Relaxed structures: In7PAs6

Hydrostatic pressure was applied to In7PAs6. The atoms and the lattice relaxed at each pressure.

In7PAs6 (R3m), relaxed in r2SCAN+D3(BJ)-ATM:
{"group": "R3m", "cell": {"a": 4.283, "c": 73.417}, "sites": [["As", "3a", 0, 0, 0.0006], ["As", "3a", 0, 0, 0.142], ["As", "3a", 0, 0, 0.2859], ["As", "3a", 0, 0, 0.5713], ["As", "3a", 0, 0, 0.7152], ["As", "3a", 0, 0, 0.8566], ["In", "3a", 0, 0, 0.0364], ["In", "3a", 0, 0, 0.1779], ["In", "3a", 0, 0, 0.3218], ["In", "3a", 0, 0, 0.4632], ["In", "3a", 0, 0, 0.6071], ["In", "3a", 0, 0, 0.7511], ["In", "3a", 0, 0, 0.8925], ["P", "3a", 0, 0, 0.4284]]}

In7PAs6 (R3m), relaxed in HISS+SOC:
{"group": "R3m", "cell": {"a": 4.265, "c": 73.181}, "sites": [["As", "3a", 0, 0, 0.1434], ["As", "3a", 0, 0, 0.2848], ["As", "3a", 0, 0, 0.4287], ["As", "3a", 0, 0, 0.7141], ["As", "3a", 0, 0, 0.858], ["As", "3a", 0, 0, 0.9994], ["In", "3a", 0, 0, 0.1075], ["In", "3a", 0, 0, 0.2489], ["In", "3a", 0, 0, 0.3929], ["In", "3a", 0, 0, 0.5368], ["In", "3a", 0, 0, 0.6782], ["In", "3a", 0, 0, 0.8221], ["In", "3a", 0, 0, 0.9636], ["P", "3a", 0, 0, 0.5715]]}

In7PAs6 (R3m), at 2 GPa, relaxed in r2SCAN:
{"group": "R3m", "cell": {"a": 4.254, "c": 72.935}, "sites": [["As", "3a", 0, 0, 0.1434], ["As", "3a", 0, 0, 0.2848], ["As", "3a", 0, 0, 0.4287], ["As", "3a", 0, 0, 0.7141], ["As", "3a", 0, 0, 0.858], ["As", "3a", 0, 0, 0.9994], ["In", "3a", 0, 0, 0.1075], ["In", "3a", 0, 0, 0.2489], ["In", "3a", 0, 0, 0.3929], ["In", "3a", 0, 0, 0.5368], ["In", "3a", 0, 0, 0.6782], ["In", "3a", 0, 0, 0.8221], ["In", "3a", 0, 0, 0.9636], ["P", "3a", 0, 0, 0.5716]]}

In7PAs6 (R3m), at 2 GPa, relaxed in PBEsol:
{"group": "R3m", "cell": {"a": 4.238, "c": 72.619}, "sites": [["As", "3a", 0, 0, 0.1434], ["As", "3a", 0, 0, 0.2848], ["As", "3a", 0, 0, 0.4287], ["As", "3a", 0, 0, 0.7141], ["As", "3a", 0, 0, 0.858], ["As", "3a", 0, 0, 0.9994], ["In", "3a", 0, 0, 0.1075], ["In", "3a", 0, 0, 0.2489], ["In", "3a", 0, 0, 0.3929], ["In", "3a", 0, 0, 0.5368], ["In", "3a", 0, 0, 0.6782], ["In", "3a", 0, 0, 0.8222], ["In", "3a", 0, 0, 0.9635], ["P", "3a", 0, 0, 0.5716]]}

In7PAs6 (R3m), at 2 GPa, relaxed in r2SCAN+D3(BJ)-ATM:
{"group": "R3m", "cell": {"a": 4.239, "c": 72.678}, "sites": [["As", "3a", 0, 0, 0.1434], ["As", "3a", 0, 0, 0.2848], ["As", "3a", 0, 0, 0.4287], ["As", "3a", 0, 0, 0.7141], ["As", "3a", 0, 0, 0.858], ["As", "3a", 0, 0, 0.9994], ["In", "3a", 0, 0, 0.1075], ["In", "3a", 0, 0, 0.2489], ["In", "3a", 0, 0, 0.3929], ["In", "3a", 0, 0, 0.5368], ["In", "3a", 0, 0, 0.6782], ["In", "3a", 0, 0, 0.8221], ["In", "3a", 0, 0, 0.9636], ["P", "3a", 0, 0, 0.5716]]}

In7PAs6 (R3m), at 2 GPa, relaxed in HISS+SOC:
{"group": "R3m", "cell": {"a": 4.224, "c": 72.494}, "sites": [["As", "3a", 0, 0, 0.0006], ["As", "3a", 0, 0, 0.142], ["As", "3a", 0, 0, 0.2859], ["As", "3a", 0, 0, 0.5713], ["As", "3a", 0, 0, 0.7152], ["As", "3a", 0, 0, 0.8566], ["In", "3a", 0, 0, 0.0364], ["In", "3a", 0, 0, 0.1779], ["In", "3a", 0, 0, 0.3218], ["In", "3a", 0, 0, 0.4632], ["In", "3a", 0, 0, 0.6071], ["In", "3a", 0, 0, 0.7511], ["In", "3a", 0, 0, 0.8925], ["P", "3a", 0, 0, 0.4284]]}

In7PAs6 (R3m), at 4 GPa, relaxed in r2SCAN:
{"group": "R3m", "cell": {"a": 4.215, "c": 72.271}, "sites": [["As", "3a", 0, 0, 0.0006], ["As", "3a", 0, 0, 0.142], ["As", "3a", 0, 0, 0.2859], ["As", "3a", 0, 0, 0.5713], ["As", "3a", 0, 0, 0.7152], ["As", "3a", 0, 0, 0.8566], ["In", "3a", 0, 0, 0.0364], ["In", "3a", 0, 0, 0.1779], ["In", "3a", 0, 0, 0.3218], ["In", "3a", 0, 0, 0.4632], ["In", "3a", 0, 0, 0.6071], ["In", "3a", 0, 0, 0.7511], ["In", "3a", 0, 0, 0.8925], ["P", "3a", 0, 0, 0.4284]]}

In7PAs6 (R3m), at 4 GPa, relaxed in PBEsol:
{"group": "R3m", "cell": {"a": 4.198, "c": 71.937}, "sites": [["As", "3a", 0, 0, 0.1434], ["As", "3a", 0, 0, 0.2848], ["As", "3a", 0, 0, 0.4287], ["As", "3a", 0, 0, 0.7141], ["As", "3a", 0, 0, 0.858], ["As", "3a", 0, 0, 0.9994], ["In", "3a", 0, 0, 0.1075], ["In", "3a", 0, 0, 0.2488], ["In", "3a", 0, 0, 0.3929], ["In", "3a", 0, 0, 0.5368], ["In", "3a", 0, 0, 0.6782], ["In", "3a", 0, 0, 0.8222], ["In", "3a", 0, 0, 0.9635], ["P", "3a", 0, 0, 0.5717]]}

In7PAs6 (R3m), at 4 GPa, relaxed in r2SCAN+D3(BJ)-ATM:
{"group": "R3m", "cell": {"a": 4.202, "c": 72.034}, "sites": [["As", "3a", 0, 0, 0.1434], ["As", "3a", 0, 0, 0.2848], ["As", "3a", 0, 0, 0.4287], ["As", "3a", 0, 0, 0.7141], ["As", "3a", 0, 0, 0.858], ["As", "3a", 0, 0, 0.9994], ["In", "3a", 0, 0, 0.1075], ["In", "3a", 0, 0, 0.2489], ["In", "3a", 0, 0, 0.3929], ["In", "3a", 0, 0, 0.5368], ["In", "3a", 0, 0, 0.6782], ["In", "3a", 0, 0, 0.8221], ["In", "3a", 0, 0, 0.9636], ["P", "3a", 0, 0, 0.5716]]}

In7PAs6 (R3m), at 4 GPa, relaxed in HISS+SOC:
{"group": "R3m", "cell": {"a": 4.189, "c": 71.885}, "sites": [["As", "3a", 0, 0, 0.1434], ["As", "3a", 0, 0, 0.2848], ["As", "3a", 0, 0, 0.4287], ["As", "3a", 0, 0, 0.7141], ["As", "3a", 0, 0, 0.858], ["As", "3a", 0, 0, 0.9994], ["In", "3a", 0, 0, 0.1075], ["In", "3a", 0, 0, 0.2489], ["In", "3a", 0, 0, 0.3929], ["In", "3a", 0, 0, 0.5368], ["In", "3a", 0, 0, 0.6782], ["In", "3a", 0, 0, 0.8221], ["In", "3a", 0, 0, 0.9636], ["P", "3a", 0, 0, 0.5716]]}

In7PAs6 (R3m), at 6 GPa, relaxed in r2SCAN:
{"group": "R3m", "cell": {"a": 4.181, "c": 71.682}, "sites": [["As", "3a", 0, 0, 0.1434], ["As", "3a", 0, 0, 0.2848], ["As", "3a", 0, 0, 0.4287], ["As", "3a", 0, 0, 0.7141], ["As", "3a", 0, 0, 0.858], ["As", "3a", 0, 0, 0.9994], ["In", "3a", 0, 0, 0.1075], ["In", "3a", 0, 0, 0.2489], ["In", "3a", 0, 0, 0.3929], ["In", "3a", 0, 0, 0.5368], ["In", "3a", 0, 0, 0.6782], ["In", "3a", 0, 0, 0.8222], ["In", "3a", 0, 0, 0.9636], ["P", "3a", 0, 0, 0.5717]]}

In7PAs6 (R3m), at 6 GPa, relaxed in PBEsol:
{"group": "R3m", "cell": {"a": 4.163, "c": 71.333}, "sites": [["As", "3a", 0, 0, 0.1434], ["As", "3a", 0, 0, 0.2847], ["As", "3a", 0, 0, 0.4287], ["As", "3a", 0, 0, 0.7141], ["As", "3a", 0, 0, 0.858], ["As", "3a", 0, 0, 0.9994], ["In", "3a", 0, 0, 0.1075], ["In", "3a", 0, 0, 0.2488], ["In", "3a", 0, 0, 0.3929], ["In", "3a", 0, 0, 0.5369], ["In", "3a", 0, 0, 0.6782], ["In", "3a", 0, 0, 0.8222], ["In", "3a", 0, 0, 0.9635], ["P", "3a", 0, 0, 0.5717]]}

In7PAs6 (R3m), at 6 GPa, relaxed in r2SCAN+D3(BJ)-ATM:
{"group": "R3m", "cell": {"a": 4.168, "c": 71.462}, "sites": [["As", "3a", 0, 0, 0.1434], ["As", "3a", 0, 0, 0.2848], ["As", "3a", 0, 0, 0.4287], ["As", "3a", 0, 0, 0.7141], ["As", "3a", 0, 0, 0.858], ["As", "3a", 0, 0, 0.9994], ["In", "3a", 0, 0, 0.1075], ["In", "3a", 0, 0, 0.2489], ["In", "3a", 0, 0, 0.3929], ["In", "3a", 0, 0, 0.5368], ["In", "3a", 0, 0, 0.6782], ["In", "3a", 0, 0, 0.8222], ["In", "3a", 0, 0, 0.9636], ["P", "3a", 0, 0, 0.5717]]}

In7PAs6 (R3m), at 6 GPa, relaxed in HISS+SOC:
{"group": "R3m", "cell": {"a": 4.158, "c": 71.338}, "sites": [["As", "3a", 0, 0, 0.1434], ["As", "3a", 0, 0, 0.2848], ["As", "3a", 0, 0, 0.4287], ["As", "3a", 0, 0, 0.7141], ["As", "3a", 0, 0, 0.858], ["As", "3a", 0, 0, 0.9994], ["In", "3a", 0, 0, 0.1075], ["In", "3a", 0, 0, 0.2489], ["In", "3a", 0, 0, 0.3929], ["In", "3a", 0, 0, 0.5368], ["In", "3a", 0, 0, 0.6782], ["In", "3a", 0, 0, 0.8222], ["In", "3a", 0, 0, 0.9636], ["P", "3a", 0, 0, 0.5716]]}

In7PAs6 (R3m), at 8 GPa, relaxed in r2SCAN:
{"group": "R3m", "cell": {"a": 4.15, "c": 71.154}, "sites": [["As", "3a", 0, 0, 0.1434], ["As", "3a", 0, 0, 0.2848], ["As", "3a", 0, 0, 0.4287], ["As", "3a", 0, 0, 0.7141], ["As", "3a", 0, 0, 0.858], ["As", "3a", 0, 0, 0.9994], ["In", "3a", 0, 0, 0.1075], ["In", "3a", 0, 0, 0.2489], ["In", "3a", 0, 0, 0.3929], ["In", "3a", 0, 0, 0.5368], ["In", "3a", 0, 0, 0.6782], ["In", "3a", 0, 0, 0.8222], ["In", "3a", 0, 0, 0.9636], ["P", "3a", 0, 0, 0.5717]]}

In7PAs6 (R3m), at 8 GPa, relaxed in PBEsol:
{"group": "R3m", "cell": {"a": 4.131, "c": 70.802}, "sites": [["As", "3a", 0, 0, 0.1434], ["As", "3a", 0, 0, 0.2847], ["As", "3a", 0, 0, 0.4287], ["As", "3a", 0, 0, 0.714], ["As", "3a", 0, 0, 0.858], ["As", "3a", 0, 0, 0.9994], ["In", "3a", 0, 0, 0.1075], ["In", "3a", 0, 0, 0.2488], ["In", "3a", 0, 0, 0.3929], ["In", "3a", 0, 0, 0.5369], ["In", "3a", 0, 0, 0.6782], ["In", "3a", 0, 0, 0.8222], ["In", "3a", 0, 0, 0.9635], ["P", "3a", 0, 0, 0.5718]]}

In7PAs6 (R3m), at 8 GPa, relaxed in r2SCAN+D3(BJ)-ATM:
{"group": "R3m", "cell": {"a": 4.138, "c": 70.946}, "sites": [["As", "3a", 0, 0, 0.1434], ["As", "3a", 0, 0, 0.2848], ["As", "3a", 0, 0, 0.4287], ["As", "3a", 0, 0, 0.7141], ["As", "3a", 0, 0, 0.858], ["As", "3a", 0, 0, 0.9994], ["In", "3a", 0, 0, 0.1075], ["In", "3a", 0, 0, 0.2488], ["In", "3a", 0, 0, 0.3929], ["In", "3a", 0, 0, 0.5368], ["In", "3a", 0, 0, 0.6782], ["In", "3a", 0, 0, 0.8222], ["In", "3a", 0, 0, 0.9636], ["P", "3a", 0, 0, 0.5717]]}

In7PAs6 (R3m), at 8 GPa, relaxed in HISS+SOC:
{"group": "R3m", "cell": {"a": 4.129, "c": 70.844}, "sites": [["As", "3a", 0, 0, 0.1434], ["As", "3a", 0, 0, 0.2848], ["As", "3a", 0, 0, 0.4287], ["As", "3a", 0, 0, 0.7141], ["As", "3a", 0, 0, 0.858], ["As", "3a", 0, 0, 0.9994], ["In", "3a", 0, 0, 0.1075], ["In", "3a", 0, 0, 0.2489], ["In", "3a", 0, 0, 0.3929], ["In", "3a", 0, 0, 0.5368], ["In", "3a", 0, 0, 0.6782], ["In", "3a", 0, 0, 0.8222], ["In", "3a", 0, 0, 0.9636], ["P", "3a", 0, 0, 0.5717]]}
